Relaxed structures: BiVS4

A uniaxial stress strained BiVS4 along [1-100]. Positive strain is tensile. The atoms and the rest of the lattice relaxed, so that the only stress is the imposed one.

BiVS4 (P-6m2), spin-polarized, relaxed in PBE+D3(BJ) (VASP):
{"group": "P-6m2", "cell": {"a": 3.414, "c": 11.883}, "sites": [["Bi", "1e", "2/3", "1/3", 0], ["S", "2g", 0, 0, 0.1569], ["S", "2i", "2/3", "1/3", 0.3817], ["V", "1b", 0, 0, 0.5]]}

BiVS4 (P-6m2), -2.4% uniaxial strain along [1-100], spin-polarized, relaxed in PBE+D3(BJ) (VASP):
{"group": "Amm2", "cell": {"a": 12.093, "b": 3.429, "c": 5.772}, "sites": [["Bi", "2a", 0, 0, 0.9999], ["S", "4c", 0.1561, 0, 0.3374], ["S", "4c", 0.3826, 0, 0.9969], ["V", "2b", 0.5, 0, 0.3316]]}

BiVS4 (P-6m2), -1.2% uniaxial strain along [1-100], spin-polarized, relaxed in PBE+D3(BJ) (VASP):
{"group": "Amm2", "cell": {"a": 11.988, "b": 3.421, "c": 5.843}, "sites": [["Bi", "2a", 0, 0, 0.9995], ["S", "4c", 0.1565, 0, 0.3347], ["S", "4c", 0.3821, 0, 0.999], ["V", "2b", 0.5, 0, 0.333]]}

BiVS4 (P-6m2), +1.2% uniaxial strain along [1-100], spin-polarized, relaxed in PBE+D3(BJ) (VASP):
{"group": "Amm2", "cell": {"a": 11.782, "b": 3.408, "c": 5.985}, "sites": [["Bi", "2a", 0, 0, 0.9994], ["S", "4c", 0.1574, 0, 0.6676], ["S", "4c", 0.3813, 0, 0.9994], ["V", "2b", 0.5, 0, 0.6666]]}

BiVS4 (P-6m2), +2.4% uniaxial strain along [1-100], spin-polarized, relaxed in PBE+D3(BJ) (VASP):
{"group": "Amm2", "cell": {"a": 11.656, "b": 3.406, "c": 6.056}, "sites": [["Bi", "2a", 0, 0, 0.9982], ["S", "4c", 0.1581, 0, 0.6677], ["S", "4c", 0.3809, 0, 0.9996], ["V", "2b", 0.5, 0, 0.6672]]}

BiVS4 (P-6m2), +2.4% uniaxial strain along [1-100], other dimensions held, spin-polarized, relaxed in PBE+D3(BJ) (VASP):
{"group": "Amm2", "cell": {"a": 11.885, "b": 3.414, "c": 6.056}, "sites": [["Bi", "2a", 0, 0, 0.9986], ["S", "4c", 0.1556, 0, 0.6678], ["S", "4c", 0.3823, 0, 0.9995], ["V", "2b", 0.5, 0, 0.6668]]}
